Crystal record: Ni2CdZn2Se5 (I-4m2)

Ni2CdZn2Se5 was modelled from Mg2CdZn2Se5 (I-4m2; itself made from CdZn4Se5 by substitution) by replacing Mg by Ni.

How was it computed?
Structure relaxed by r2SCAN in the program VASP. Relaxed separately: PBEsol (VASP) and the machine-learned potential PET-OMat-S.

Computing times, on virtual CPUs of a shared Intel Xeon server
Method | k-points | One run
r2SCAN (VASP) | 8×8×8 | 3.2 min on 8 CPUs
PBEsol (VASP) | 8×8×8 | 2.2 min on 4 CPUs
LAK (VASP) | 8×8×8 | 8.4 min on 4 CPUs
TASK (VASP) | 8×8×8 | 5 min on 4 CPUs
HSE06 (VASP) | 5×5×5 | 67 min on 16 CPUs
PET-OMat-S | n/a | under 1 s on 1 CPU
One run is the wall time to compute the 10-atom cell from scratch, at fixed geometry with those k-points, plus any analysis of its bands, orbitals and charges, which differs between methods.

The properties listed below are for a state with no moment on Ni. The density of states is a broadened average over interpolated bands, and can be 20% or more from the value at the Fermi level itself.

What does the calculation predict?
Method | Formation energy (eV/atom) | Volume per atom (Å³) | Bulk modulus (GPa) | Density of states at E_F (states/eV per atom)
r2SCAN | −0.525 | 21.98 | n/a | 0.55
PBEsol | −0.398 | 21.55 | n/a | 0.56
PET-OMat-S | −0.431 | 22.72 | 62 | n/a

It has no band gap in r2SCAN, and the states at the Fermi level are mainly Ni d and Se p.

What is known of its stability?
At 0 K, PET-OMat-S finds no imaginary vibration in a supercell of 40 atoms.

Where are the atoms?
data_Ni2CdZn2Se5
_symmetry_space_group_name_H-M 'I-4m2'
_symmetry_Int_Tables_number 119
_cell_length_a 4.012
_cell_length_b 4.012
_cell_length_c 27.317
_cell_angle_alpha 90
_cell_angle_beta 90
_cell_angle_gamma 90
loop_
_atom_site_label
_atom_site_fract_x
_atom_site_fract_y
_atom_site_fract_z
Ni1 0 0 0.2923
Zn1 0 0 0.1136
Se1 0 0.5 0.25
Se2 0.5 0 0.1653
Se3 0 0.5 0.0622
Cd1 0 0 0.5